Computed properties of IrAl2 (Immm)

The starting structure is a calculated one from the Alexandria database (agm003271520).

How was it computed?
The geometry is from r2SCAN (our DFT code, 500 eV cutoff) under symmetry constraints. Values from the hybrid HSE06 (our DFT code) follow a separate relaxation.

Computing times, on virtual CPUs of a shared AMD EPYC server
Method | k-points | One run
r2SCAN (our DFT code) | 12×12×12 | 30 s on 1 CPU
r2SCAN+SOC (our DFT code) | 12×12×12 | 45 s on 1 CPU
r2SCAN-L (VASP) | 12×12×12 | not given
HSE06 (our DFT code) | 10×10×10 | 37 s on 2 CPUs
One run is the wall time to compute the 3-atom cell from scratch, at fixed geometry with those k-points, plus any analysis of its bands, orbitals and charges, which differs between methods.

The plasma energy is the unscreened one, from the bands' slopes on the Fermi surface, which was sampled on a fine grid of its own, and not on the k-mesh. It is not the plasmon's energy, which is shifted by transitions between bands. Among metals that have been measured, Drude fits to optical data mostly come within 10% of such values for simple and noble metals. They are up to about 40% lower for transition metals and their compounds, and lower still for strongly correlated ones. The mean over directions is a root mean square. Spin-orbit coupling can matter with Ir: in tests on metals with 5d elements, it lowered the plasma energy by 5% typically and 17% at most. The product ρλ of resistivity and mean free path follows from the Fermi surface alone, which was sampled on a fine grid of its own, and not on the k-mesh. It assumes one mean free path λ for all electrons, and gives neither ρ nor λ by itself. The smaller it is, the less resistivity a thin film's or wire's surfaces add. As a guide to real films it is rough: among metals that have been measured, fits to resistivity against thickness match it for some, and are larger for most, at times tenfold. The mean over directions is a harmonic one. Spin-orbit coupling can matter with Ir: in tests on W and Pt, it raised ρλ by 10 to 25%. HSE06 tends to make a metal's bands too wide and its moments too large, so a GGA is often nearer to measurement.

What does the calculation predict?
Property | Method and value
Formation energy (eV/atom) | r2SCAN gives −0.825, HSE06 gives −0.918
Volume per atom (Å³) | r2SCAN gives 14.01, HSE06 gives 13.95
Drude plasma energy (mean over directions), in eV | r2SCAN gives 4.80
Resistivity times mean free path, ρλ (mean over directions), in 10⁻¹⁶ Ω m² | r2SCAN gives 18.8

It has no band gap in r2SCAN. It has none in HSE06 either.

What is known of its stability?
At 0 K, PBEsol in our DFT code finds an imaginary vibration in a supercell of 648 atoms, which may only come from too few k-points, though PBEsol in the program VASP finds no imaginary vibration at the zone centre.

Where are the atoms?
The crystal is orthorhombic (Immm). Its primitive cell in POSCAR format:
IrAl2
1.0
-2.9151 0 0
0 3.603 0
1.4575 -1.8015 -4.003
Al Ir
2 1
Direct
0.6618 0.6618 0.3237
0.3382 0.3382 0.6763
0 0 0